Relaxed structures: Ru2P

Biaxial strain was applied to Ru2P in the (001) plane. Positive strain is tensile. The atoms and the rest of the lattice relaxed, so that the only stress is the imposed one.

Ru2P (Pnma), -1% biaxial strain in the (001) plane, relaxed in PBEsol (Quantum ESPRESSO):
{"group": "Pnma", "cell": {"a": 5.767, "b": 3.798, "c": 7.011}, "sites": [["P", "4c", 0.2487, 0.75, 0.3887], ["Ru", "4c", 0.0127, 0.75, 0.6549], ["Ru", "4c", 0.1405, 0.75, 0.0784]]}

Ru2P (Pnma), -0.5% biaxial strain in the (001) plane, relaxed in PBEsol (Quantum ESPRESSO):
{"group": "Pnma", "cell": {"a": 5.796, "b": 3.817, "c": 6.97}, "sites": [["P", "4c", 0.2497, 0.75, 0.3889], ["Ru", "4c", 0.0137, 0.75, 0.6549], ["Ru", "4c", 0.1406, 0.75, 0.0775]]}

Ru2P (Pnma), +0.5% biaxial strain in the (001) plane, relaxed in PBEsol (Quantum ESPRESSO):
{"group": "Pnma", "cell": {"a": 5.855, "b": 3.856, "c": 6.889}, "sites": [["P", "4c", 0.2481, 0.25, 0.8892], ["Ru", "4c", 0.0162, 0.75, 0.6546], ["Ru", "4c", 0.1407, 0.75, 0.0756]]}

Ru2P (Pnma), +1% biaxial strain in the (001) plane, relaxed in PBEsol (Quantum ESPRESSO):
{"group": "Pnma", "cell": {"a": 5.884, "b": 3.875, "c": 6.849}, "sites": [["P", "4c", 0.2468, 0.25, 0.8892], ["Ru", "4c", 0.0176, 0.75, 0.6546], ["Ru", "4c", 0.1409, 0.75, 0.0745]]}

Ru2P (Pnma), +1% biaxial strain in the (001) plane, other dimensions held, relaxed in PBEsol (Quantum ESPRESSO):
{"group": "Pnma", "cell": {"a": 5.884, "b": 3.875, "c": 6.928}, "sites": [["P", "4c", 0.2481, 0.25, 0.8895], ["Ru", "4c", 0.0155, 0.75, 0.653], ["Ru", "4c", 0.1401, 0.75, 0.0765]]}
